Li2SnPbBr6 (Pm)

This crystal was built from LiSnBr3 (P21/m) by replacing 50% of the Sn by Pb in an ordered pattern.

r2SCAN: meta-GGA DFT (our DFT code), gave the structure
HSE06: hybrid DFT (VASP), relaxed for itself
PBEsol: plane-wave DFT (our DFT code), relaxed for itself

Computing times, on virtual CPUs of a shared AMD EPYC server
Method | k-points | One run
r2SCAN (our DFT code) | 3×6×3 | 68 s on 1 CPU
PBEsol (our DFT code) | 3×6×3 | 36 s on 1 CPU
r2SCAN+rVV10 (VASP) | 3×6×3 | not given
RS-DDH (our DFT code) | 2×3×1 | 43 s on 1 CPU
HSE06 (VASP) | 2×4×2 | not given
One run is the wall time to compute the 10-atom cell from scratch, at fixed geometry with those k-points, plus any analysis of its bands, orbitals and charges, which differs between methods. One run of RS-DDH (our DFT code) leaves out the run for its permittivity. Semilocal runs correct the energies, forces and stresses of HSE06 (VASP) for a coarse k-mesh, and a single run's time leaves them out.

Spin-orbit coupling is left out of the properties listed below, though the crystal holds Pb. The formation energy's elemental references include the Br2 molecule. The HSE06 k-mesh is coarse, which can put its gap about 0.05 eV off.

Monoclinic, Pm (No. 6), with a = 7.196 Å, b = 4.400 Å, c = 10.230 Å, β = 90.2°
Li 1b (0.112, 1/2, 0.4022), 1a (0.887, 0, 0.5968)
Br 1b (0.047, 1/2, 0.6529), 1a (0.952, 0, 0.3498), 1b (0.449, 1/2, 0.3350), 1a (0.548, 0, 0.6561), 1b (0.744, 1/2, 0.9939), 1a (0.261, 0, 0.0139)
Pb 1b (0.402, 1/2, 0.8259)
Sn 1a (0.598, 0, 0.1736)

At 0 K, r2SCAN finds a vibration that is very soft or unstable.

Property | Method and value
Band gap (eV) | r2SCAN gives 2.86, HSE06 gives 3.40, PBEsol gives 2.40
Formation energy (eV/atom) | r2SCAN gives −1.352, HSE06 gives −1.254, PBEsol gives −1.228
Volume per atom (Å³) | r2SCAN gives 32.39, HSE06 gives 33.74, PBEsol gives 31.37
Bulk modulus (GPa) | PBEsol gives 10
Harmonic-mean electron mass (m_e) | r2SCAN gives 0.588, PBEsol gives 0.524

In r2SCAN the gap is indirect; the valence edge is mainly Br p and Sn s; the conduction edge is mainly Sn p and Pb p. Local-orbital LDA in the program SIESTA has no result, as it relaxes the crystal to another structure.